Relaxed structures: LaPdGeN

Films of LaPdGeN with (100) faces were cut to different thicknesses. Each has the bulk's composition, and bare surfaces. Indices refer to the conventional cell of the ordered crystal (P4/nmm). The in-plane lattice was held at the bulk's, and all atoms relaxed.

LaPdGeN (P4/nmm), relaxed in r2SCAN+SOC:
{"group": "P4/nmm", "origin": 2, "cell": {"a": 3.982, "c": 8.862}, "sites": [["Ge", "2c", 0.25, 0.25, 0.1665], ["La", "2c", 0.25, 0.25, 0.6474], ["N", "2c", 0.25, 0.25, 0.3797], ["Pd", "2a", 0.25, 0.75, 0]]}

The (100) surface of LaPdGeN (P4/nmm), 3.9 Å film, relaxed in r2SCAN:
8
Lattice="3.9822 0 0 0 8.8631 0 0 0 14.9655" pbc="T T F"
Ge 0 1.59 6.19
Pd 1.991 0.391 6.676
La 0 5.786 6.755
N 0 3.364 7.004
N 1.991 5.499 7.961
La 1.991 3.077 8.211
Pd 0 8.472 8.289
Ge 1.991 7.273 8.775

The (100) surface of LaPdGeN (P4/nmm), 3.9 Å film, relaxed in PBEsol:
8
Lattice="3.931 0 0 0 8.8587 0 0 0 14.9655" pbc="T T F"
Ge 0 1.589 6.189
Pd 1.965 0.373 6.675
La 0 5.787 6.777
N 0 3.385 6.972
N 1.965 5.473 7.993
La 1.965 3.071 8.188
Pd 0 8.485 8.29
Ge 1.965 7.27 8.777

The (100) surface of LaPdGeN (P4/nmm), 3.9 Å film, relaxed in r2SCAN+SOC:
8
Lattice="3.9821 0 0 0 8.8618 0 0 0 14.9655" pbc="T T F"
Ge 0 1.589 6.189
Pd 1.991 0.39 6.675
La 0 5.786 6.757
N 0 3.364 7.002
N 1.991 5.498 7.963
La 1.991 3.076 8.209
Pd 0 8.472 8.29
Ge 1.991 7.273 8.776

The (100) surface of LaPdGeN (P4/nmm), 5.9 Å film, relaxed in r2SCAN:
12
Lattice="3.9822 0 0 0 8.8631 0 0 0 16.931" pbc="T T F"
Ge 0 1.567 6.246
Pd 1.991 0.249 6.558
La 0 5.564 6.698
N 0 3.348 6.799
La 1.991 2.953 8.465
N 1.991 5.454 8.465
Ge 1.991 7.414 8.465
Pd 0 8.769 8.465
N 0 3.348 10.132
La 0 5.564 10.233
Pd 1.991 0.249 10.373
Ge 0 1.567 10.685

The (100) surface of LaPdGeN (P4/nmm), 5.9 Å film, relaxed in PBEsol:
12
Lattice="3.931 0 0 0 8.8587 0 0 0 16.931" pbc="T T F"
Ge 0 1.567 6.273
Pd 1.965 0.228 6.573
La 0 5.563 6.721
N 0 3.355 6.811
La 1.965 2.959 8.465
N 1.965 5.445 8.465
Ge 1.965 7.407 8.465
Pd 0 8.789 8.465
N 0 3.355 10.12
La 0 5.563 10.21
Pd 1.965 0.228 10.358
Ge 0 1.567 10.658

The (100) surface of LaPdGeN (P4/nmm), 5.9 Å film, relaxed in r2SCAN+SOC:
12
Lattice="3.9821 0 0 0 8.8618 0 0 0 16.931" pbc="T T F"
Ge 0 1.567 6.245
Pd 1.991 0.248 6.558
La 0 5.564 6.698
N 0 3.347 6.8
La 1.991 2.951 8.465
N 1.991 5.454 8.465
Ge 1.991 7.414 8.465
Pd 0 8.768 8.465
N 0 3.347 10.131
La 0 5.564 10.233
Pd 1.991 0.248 10.373
Ge 0 1.567 10.686

The (100) surface of LaPdGeN (P4/nmm), 7.9 Å film, relaxed in r2SCAN:
16
Lattice="3.9822 0 0 0 8.8631 0 0 0 18.8965" pbc="T T F"
Ge 0 1.625 6.219
Pd 1.991 0.316 6.459
La 0 5.666 6.766
N 0 3.377 6.939
N 1.991 5.526 8.228
Pd 0 0.037 8.391
La 1.991 3.004 8.377
Ge 1.991 7.496 8.378
Ge 0 1.367 10.519
La 0 5.859 10.52
Pd 1.991 8.826 10.505
N 0 3.337 10.669
N 1.991 5.486 11.957
La 1.991 3.197 12.13
Pd 0 8.547 12.438
Ge 1.991 7.238 12.677

The (100) surface of LaPdGeN (P4/nmm), 7.9 Å film, relaxed in PBEsol:
16
Lattice="3.931 0 0 0 8.8587 0 0 0 18.8965" pbc="T T F"
Ge 0 1.629 6.259
Pd 1.965 0.298 6.483
La 0 5.662 6.793
N 0 3.393 6.962
N 1.965 5.513 8.251
Pd 0 0.056 8.406
La 1.965 3.012 8.4
Ge 1.965 7.485 8.383
Ge 0 1.373 10.513
La 0 5.847 10.496
Pd 1.965 8.802 10.491
N 0 3.345 10.645
N 1.965 5.466 11.935
La 1.965 3.197 12.103
Pd 0 8.561 12.414
Ge 1.965 7.229 12.638

The (100) surface of LaPdGeN (P4/nmm), 7.9 Å film, relaxed in r2SCAN+SOC:
16
Lattice="3.9821 0 0 0 8.8618 0 0 0 18.8965" pbc="T T F"
Ge 0 1.624 6.218
Pd 1.991 0.315 6.462
La 0 5.665 6.765
N 0 3.377 6.94
N 1.991 5.525 8.224
Pd 0 0.033 8.39
La 1.991 3.003 8.375
Ge 1.991 7.493 8.382
Ge 0 1.369 10.515
La 0 5.859 10.522
Pd 1.991 8.829 10.506
N 0 3.337 10.673
N 1.991 5.485 11.956
La 1.991 3.197 12.131
Pd 0 8.546 12.434
Ge 1.991 7.237 12.679
